Relaxed structures: Zr4NbPd3

Films of Zr4NbPd3 with (110) faces were cut to different thicknesses. Each has the bulk's composition, and bare surfaces. The in-plane lattice was held at the bulk's, and all atoms relaxed.

Zr4NbPd3 (P4/mmm), relaxed in PBEsol:
{"group": "P4/mmm", "cell": {"a": 3.404, "c": 12.686}, "sites": [["Nb", "1c", 0.5, 0.5, 0], ["Pd", "1d", 0.5, 0.5, 0.5], ["Pd", "2h", 0.5, 0.5, 0.2591], ["Zr", "2g", 0, 0, 0.1283], ["Zr", "2g", 0, 0, 0.3794]]}

Zr4NbPd3 (P4/mmm), relaxed in r2SCAN+D3(BJ):
{"group": "P4/mmm", "cell": {"a": 3.422, "c": 12.707}, "sites": [["Nb", "1c", 0.5, 0.5, 0], ["Pd", "1d", 0.5, 0.5, 0.5], ["Pd", "2h", 0.5, 0.5, 0.2607], ["Zr", "2g", 0, 0, 0.1286], ["Zr", "2g", 0, 0, 0.3794]]}

The (110) surface of Zr4NbPd3 (P4/mmm), 4.8 Å film, relaxed in r2SCAN:
16
Lattice="12.7727 0 0 0 4.8696 0 0 0 15.4095" pbc="T T F"
Zr 1.621 2.435 6.414
Zr 4.791 2.435 6.445
Zr 7.982 2.435 6.445
Zr 11.152 2.435 6.414
Nb 0 0 6.83
Pd 3.321 0 6.759
Pd 6.386 0 6.795
Pd 9.451 0 6.759
Nb 0 2.435 8.579
Pd 6.386 2.435 8.614
Pd 3.321 2.435 8.65
Pd 9.451 2.435 8.65
Zr 1.621 0 8.995
Zr 4.791 0 8.964
Zr 7.982 0 8.964
Zr 11.152 0 8.995

The (110) surface of Zr4NbPd3 (P4/mmm), 4.8 Å film, relaxed in PBEsol:
16
Lattice="12.6899 0 0 0 4.8131 0 0 0 15.4095" pbc="T T F"
Zr 1.616 2.407 6.438
Zr 4.768 2.407 6.437
Zr 7.922 2.407 6.437
Zr 11.073 2.407 6.438
Nb 0 0 6.828
Pd 3.312 0 6.77
Pd 6.345 0 6.799
Pd 9.378 0 6.77
Nb 0 2.407 8.582
Pd 3.312 2.407 8.64
Pd 6.345 2.407 8.61
Pd 9.378 2.407 8.64
Zr 1.616 0 8.972
Zr 4.768 0 8.973
Zr 7.922 0 8.973
Zr 11.073 0 8.972

The (110) surface of Zr4NbPd3 (P4/mmm), 4.8 Å film, relaxed in r2SCAN+D3(BJ):
16
Lattice="12.6992 0 0 0 4.8411 0 0 0 15.4095" pbc="T T F"
Zr 1.616 2.421 6.405
Zr 4.766 2.421 6.43
Zr 7.933 2.421 6.43
Zr 11.083 2.421 6.405
Nb 0 0 6.828
Pd 3.303 0 6.757
Pd 6.35 0 6.79
Pd 9.396 0 6.757
Nb 0 2.421 8.582
Pd 6.35 2.421 8.619
Pd 3.303 2.421 8.653
Pd 9.396 2.421 8.653
Zr 1.616 0 9.004
Zr 4.766 0 8.979
Zr 7.933 0 8.979
Zr 11.083 0 9.004

The (110) surface of Zr4NbPd3 (P4/mmm), 7.2 Å film, relaxed in r2SCAN:
24
Lattice="12.7727 0 0 0 4.8696 0 0 0 17.819" pbc="T T F"
Zr 1.609 2.435 6.512
Zr 4.835 2.435 6.474
Zr 7.938 2.435 6.474
Zr 11.164 2.435 6.512
Nb 0 0 6.62
Pd 3.311 0 6.629
Pd 9.462 0 6.629
Pd 6.386 0 6.687
Zr 1.61 0 8.909
Zr 4.78 0 8.909
Zr 7.993 0 8.909
Zr 11.163 0 8.909
Nb 0 2.435 8.909
Pd 3.373 2.435 8.909
Pd 6.386 2.435 8.909
Pd 9.4 2.435 8.909
Pd 6.386 0 11.132
Nb 0 0 11.199
Pd 3.311 0 11.19
Pd 9.462 0 11.19
Zr 1.609 2.435 11.307
Zr 4.835 2.435 11.345
Zr 7.938 2.435 11.345
Zr 11.164 2.435 11.307

The (110) surface of Zr4NbPd3 (P4/mmm), 7.2 Å film, relaxed in PBEsol:
24
Lattice="12.6899 0 0 0 4.8131 0 0 0 17.819" pbc="T T F"
Zr 1.594 2.407 6.529
Zr 4.797 2.407 6.49
Zr 7.893 2.407 6.49
Zr 11.096 2.407 6.529
Pd 3.288 0 6.644
Pd 9.402 0 6.644
Nb 0 0 6.651
Pd 6.345 0 6.691
Zr 1.605 0 8.909
Zr 4.753 0 8.909
Zr 7.937 0 8.909
Zr 11.085 0 8.909
Nb 0 2.407 8.909
Pd 3.349 2.407 8.909
Pd 6.345 2.407 8.909
Pd 9.341 2.407 8.909
Pd 6.345 0 11.128
Nb 0 0 11.168
Pd 3.288 0 11.175
Pd 9.402 0 11.175
Zr 1.594 2.407 11.29
Zr 4.797 2.407 11.329
Zr 7.893 2.407 11.329
Zr 11.096 2.407 11.29

The (110) surface of Zr4NbPd3 (P4/mmm), 7.2 Å film, relaxed in r2SCAN+D3(BJ):
24
Lattice="12.6992 0 0 0 4.8411 0 0 0 17.819" pbc="T T F"
Zr 1.6 2.421 6.5
Zr 4.802 2.421 6.462
Zr 7.897 2.421 6.462
Zr 11.099 2.421 6.5
Nb 0 0 6.622
Pd 3.29 0 6.624
Pd 9.41 0 6.624
Pd 6.35 0 6.676
Zr 1.606 0 8.909
Zr 4.756 0 8.909
Zr 7.943 0 8.909
Zr 11.093 0 8.909
Nb 0 2.421 8.909
Pd 3.361 2.421 8.909
Pd 6.35 2.421 8.909
Pd 9.338 2.421 8.909
Pd 6.35 0 11.143
Nb 0 0 11.196
Pd 3.29 0 11.195
Pd 9.41 0 11.195
Zr 1.6 2.421 11.319
Zr 11.099 2.421 11.319
Zr 4.802 2.421 11.357
Zr 7.897 2.421 11.357

The (110) surface of Zr4NbPd3 (P4/mmm), 9.6 Å film, relaxed in r2SCAN:
32
Lattice="12.7727 0 0 0 4.8696 0 0 0 20.2284" pbc="T T F"
Zr 4.816 2.435 6.303
Zr 7.957 2.435 6.303
Zr 1.596 2.435 6.484
Zr 11.176 2.435 6.484
Pd 6.386 0 6.644
Pd 3.316 0 6.695
Pd 9.456 0 6.695
Nb 0 0 6.848
Pd 6.386 2.435 8.525
Pd 3.386 2.435 8.66
Pd 9.386 2.435 8.66
Nb 0 2.435 8.778
Zr 1.756 0 9.015
Zr 4.897 0 8.962
Zr 7.875 0 8.962
Zr 11.017 0 9.015
Zr 1.756 2.435 11.213
Zr 11.017 2.435 11.213
Zr 4.897 2.435 11.266
Zr 7.875 2.435 11.266
Nb 0 0 11.451
Pd 3.386 0 11.568
Pd 9.386 0 11.568
Pd 6.386 0 11.704
Nb 0 2.435 13.38
Pd 3.316 2.435 13.534
Pd 9.456 2.435 13.534
Pd 6.386 2.435 13.584
Zr 1.596 0 13.744
Zr 11.176 0 13.744
Zr 4.816 0 13.925
Zr 7.957 0 13.925

The (110) surface of Zr4NbPd3 (P4/mmm), 9.6 Å film, relaxed in PBEsol:
32
Lattice="12.6899 0 0 0 4.8131 0 0 0 20.2284" pbc="T T F"
Zr 4.782 2.407 6.337
Zr 7.908 2.407 6.337
Zr 1.589 2.407 6.527
Zr 11.101 2.407 6.527
Pd 3.297 0 6.724
Pd 6.345 0 6.674
Pd 9.393 0 6.724
Nb 0 0 6.859
Pd 6.345 2.407 8.557
Pd 3.362 2.407 8.678
Pd 9.328 2.407 8.678
Nb 0 2.407 8.804
Zr 1.728 0 9.021
Zr 4.863 0 8.984
Zr 7.827 0 8.984
Zr 10.962 0 9.021
Zr 1.728 2.407 11.208
Zr 4.863 2.407 11.244
Zr 7.827 2.407 11.244
Zr 10.962 2.407 11.208
Nb 0 0 11.425
Pd 3.362 0 11.55
Pd 9.328 0 11.55
Pd 6.345 0 11.671
Nb 0 2.407 13.369
Pd 3.297 2.407 13.505
Pd 9.393 2.407 13.505
Pd 6.345 2.407 13.555
Zr 1.589 0 13.701
Zr 11.101 0 13.701
Zr 4.782 0 13.891
Zr 7.908 0 13.891

The (110) surface of Zr4NbPd3 (P4/mmm), 9.6 Å film, relaxed in r2SCAN+D3(BJ):
32
Lattice="12.6992 0 0 0 4.8411 0 0 0 20.2284" pbc="T T F"
Zr 4.789 2.421 6.29
Zr 7.91 2.421 6.29
Zr 1.593 2.421 6.471
Zr 11.107 2.421 6.471
Pd 6.35 0 6.648
Pd 3.294 0 6.698
Pd 9.405 0 6.698
Nb 0 0 6.854
Pd 6.35 2.421 8.53
Pd 3.363 2.421 8.658
Pd 9.336 2.421 8.658
Nb 0 2.421 8.775
Zr 1.749 0 9.023
Zr 4.871 0 8.975
Zr 7.828 0 8.975
Zr 10.95 0 9.023
Zr 1.749 2.421 11.206
Zr 10.95 2.421 11.206
Zr 4.871 2.421 11.254
Zr 7.828 2.421 11.254
Nb 0 0 11.453
Pd 3.363 0 11.57
Pd 9.336 0 11.57
Pd 6.35 0 11.699
Nb 0 2.421 13.375
Pd 3.294 2.421 13.531
Pd 9.405 2.421 13.531
Pd 6.35 2.421 13.581
Zr 1.593 0 13.757
Zr 11.107 0 13.757
Zr 4.789 0 13.939
Zr 7.91 0 13.939

The (110) surface of Zr4NbPd3 (P4/mmm), 12.0 Å film, relaxed in r2SCAN:
40
Lattice="12.7727 0 0 0 4.8696 0 0 0 22.6379" pbc="T T F"
Zr 4.814 2.435 6.319
Zr 7.958 2.435 6.319
Zr 1.604 2.435 6.495
Zr 11.169 2.435 6.495
Pd 6.386 0 6.636
Pd 3.312 0 6.661
Pd 9.461 0 6.661
Nb 0 0 6.76
Pd 6.386 2.435 8.566
Pd 3.373 2.435 8.725
Pd 9.4 2.435 8.725
Nb 0 2.435 8.837
Zr 4.848 0 8.89
Zr 7.925 0 8.89
Zr 1.67 0 8.971
Zr 11.103 0 8.971
Nb 0 0 11.319
Pd 3.367 0 11.319
Pd 6.386 0 11.319
Pd 9.406 0 11.319
Zr 1.686 2.435 11.319
Zr 4.885 2.435 11.319
Zr 7.888 2.435 11.319
Zr 11.087 2.435 11.319
Zr 1.67 0 13.667
Zr 4.848 0 13.748
Zr 7.925 0 13.748
Zr 11.103 0 13.667
Nb 0 2.435 13.8
Pd 3.373 2.435 13.913
Pd 9.4 2.435 13.913
Pd 6.386 2.435 14.072
Nb 0 0 15.878
Pd 3.312 0 15.977
Pd 6.386 0 16.002
Pd 9.461 0 15.977
Zr 1.604 2.435 16.143
Zr 11.169 2.435 16.143
Zr 4.814 2.435 16.319
Zr 7.958 2.435 16.319

The (110) surface of Zr4NbPd3 (P4/mmm), 12.0 Å film, relaxed in PBEsol:
40
Lattice="12.6899 0 0 0 4.8131 0 0 0 22.6379" pbc="T T F"
Zr 4.781 2.407 6.369
Zr 7.909 2.407 6.369
Zr 1.593 2.407 6.544
Zr 11.097 2.407 6.544
Pd 3.291 0 6.702
Pd 6.345 0 6.676
Pd 9.398 0 6.702
Nb 0 0 6.795
Pd 6.345 2.407 8.612
Pd 3.342 2.407 8.751
Pd 9.348 2.407 8.751
Zr 4.817 0 8.93
Zr 7.873 0 8.93
Nb 0 2.407 8.866
Zr 1.656 0 8.987
Zr 11.034 0 8.987
Nb 0 0 11.319
Pd 3.314 0 11.319
Pd 6.345 0 11.319
Pd 9.376 0 11.319
Zr 1.671 2.407 11.319
Zr 4.849 2.407 11.319
Zr 7.841 2.407 11.319
Zr 11.019 2.407 11.319
Zr 1.656 0 13.65
Zr 4.817 0 13.708
Zr 7.873 0 13.708
Zr 11.034 0 13.65
Nb 0 2.407 13.772
Pd 3.342 2.407 13.887
Pd 9.348 2.407 13.887
Pd 6.345 2.407 14.026
Nb 0 0 15.843
Pd 3.291 0 15.936
Pd 9.398 0 15.936
Pd 6.345 0 15.962
Zr 1.593 2.407 16.094
Zr 11.097 2.407 16.094
Zr 4.781 2.407 16.269
Zr 7.909 2.407 16.269

The (110) surface of Zr4NbPd3 (P4/mmm), 12.0 Å film, relaxed in r2SCAN+D3(BJ):
40
Lattice="12.6992 0 0 0 4.8411 0 0 0 22.6379" pbc="T T F"
Zr 4.787 2.421 6.316
Zr 7.912 2.421 6.316
Zr 1.598 2.421 6.495
Zr 11.101 2.421 6.495
Pd 6.35 0 6.641
Pd 3.291 0 6.667
Pd 9.408 0 6.667
Nb 0 0 6.768
Pd 6.35 2.421 8.585
Pd 3.353 2.421 8.741
Pd 9.346 2.421 8.741
Nb 0 2.421 8.843
Zr 4.821 0 8.899
Zr 7.878 0 8.899
Zr 1.663 0 8.979
Zr 11.036 0 8.979
Nb 0 0 11.319
Pd 3.342 0 11.319
Pd 6.35 0 11.319
Pd 9.357 0 11.319
Zr 1.676 2.421 11.319
Zr 4.856 2.421 11.319
Zr 7.844 2.421 11.319
Zr 11.023 2.421 11.319
Zr 1.663 0 13.659
Zr 4.821 0 13.739
Zr 7.878 0 13.739
Zr 11.036 0 13.659
Nb 0 2.421 13.795
Pd 3.353 2.421 13.897
Pd 9.346 2.421 13.897
Pd 6.35 2.421 14.053
Nb 0 0 15.87
Pd 3.291 0 15.971
Pd 6.35 0 15.997
Pd 9.408 0 15.971
Zr 1.598 2.421 16.143
Zr 11.101 2.421 16.143
Zr 4.787 2.421 16.322
Zr 7.912 2.421 16.322
